Relaxed structures: Nb3Si

In Nb3Si, one Si atom in 8 was replaced by Pt or Au. All runs used one cell of 32 atoms, in which the atoms and the lattice relaxed.

Pt substituting for Si in Nb3Si (Pm-3n), 1 in 8, relaxed in r2SCAN:
{"group": "Im-3", "cell": {"a": 10.218}, "sites": [["Nb", "24g", 0, 0.1248, 0.2545], ["Nb", "24g", 0, 0.3734, 0.2473], ["Pt", "2a", 0, 0, 0], ["Si", "6b", 0, 0, 0.5], ["Si", "8c", 0.25, 0.25, 0.25]]}

Pt substituting for Si in Nb3Si (Pm-3n), 1 in 8, relaxed in PBEsol:
{"group": "Im-3", "cell": {"a": 10.142}, "sites": [["Nb", "24g", 0, 0.125, 0.2537], ["Nb", "24g", 0, 0.3736, 0.2475], ["Pt", "2a", 0, 0, 0], ["Si", "6b", 0, 0, 0.5], ["Si", "8c", 0.25, 0.25, 0.25]]}

Pt substituting for Si in Nb3Si (Pm-3n), 1 in 8, relaxed in r2SCAN+SOC:
{"group": "Im-3", "cell": {"a": 10.217}, "sites": [["Nb", "24g", 0, 0.1246, 0.2545], ["Nb", "24g", 0, 0.3734, 0.2472], ["Pt", "2a", 0, 0, 0], ["Si", "6b", 0, 0, 0.5], ["Si", "8c", 0.25, 0.25, 0.25]]}

Pt substituting for Si in Nb3Si (Pm-3n), 1 in 8, relaxed in HSE06:
{"group": "Im-3", "cell": {"a": 10.183}, "sites": [["Nb", "24g", 0, 0.1243, 0.2555], ["Nb", "24g", 0, 0.3729, 0.2466], ["Pt", "2a", 0, 0, 0], ["Si", "6b", 0, 0, 0.5], ["Si", "8c", 0.25, 0.25, 0.25]]}

Au substituting for Si in Nb3Si (Pm-3n), 1 in 8, relaxed in r2SCAN:
{"group": "Im-3", "cell": {"a": 10.233}, "sites": [["Au", "2a", 0, 0, 0], ["Nb", "24g", 0, 0.1254, 0.257], ["Nb", "24g", 0, 0.3732, 0.2478], ["Si", "6b", 0, 0, 0.5], ["Si", "8c", 0.25, 0.25, 0.25]]}

Au substituting for Si in Nb3Si (Pm-3n), 1 in 8, relaxed in PBEsol:
{"group": "Im-3", "cell": {"a": 10.156}, "sites": [["Au", "2a", 0, 0, 0], ["Nb", "24g", 0, 0.1257, 0.256], ["Nb", "24g", 0, 0.3735, 0.2479], ["Si", "6b", 0, 0, 0.5], ["Si", "8c", 0.25, 0.25, 0.25]]}

Au substituting for Si in Nb3Si (Pm-3n), 1 in 8, relaxed in r2SCAN+SOC:
{"group": "Im-3", "cell": {"a": 10.231}, "sites": [["Au", "2a", 0, 0, 0], ["Nb", "24g", 0, 0.1253, 0.2568], ["Nb", "24g", 0, 0.3733, 0.2476], ["Si", "6b", 0, 0, 0.5], ["Si", "8c", 0.25, 0.25, 0.25]]}

Au substituting for Si in Nb3Si (Pm-3n), 1 in 8, relaxed in HSE06:
{"group": "Im-3", "cell": {"a": 10.202}, "sites": [["Au", "2a", 0, 0, 0], ["Nb", "24g", 0, 0.1249, 0.2586], ["Nb", "24g", 0, 0.3727, 0.2468], ["Si", "6b", 0, 0, 0.5], ["Si", "8c", 0.25, 0.25, 0.25]]}
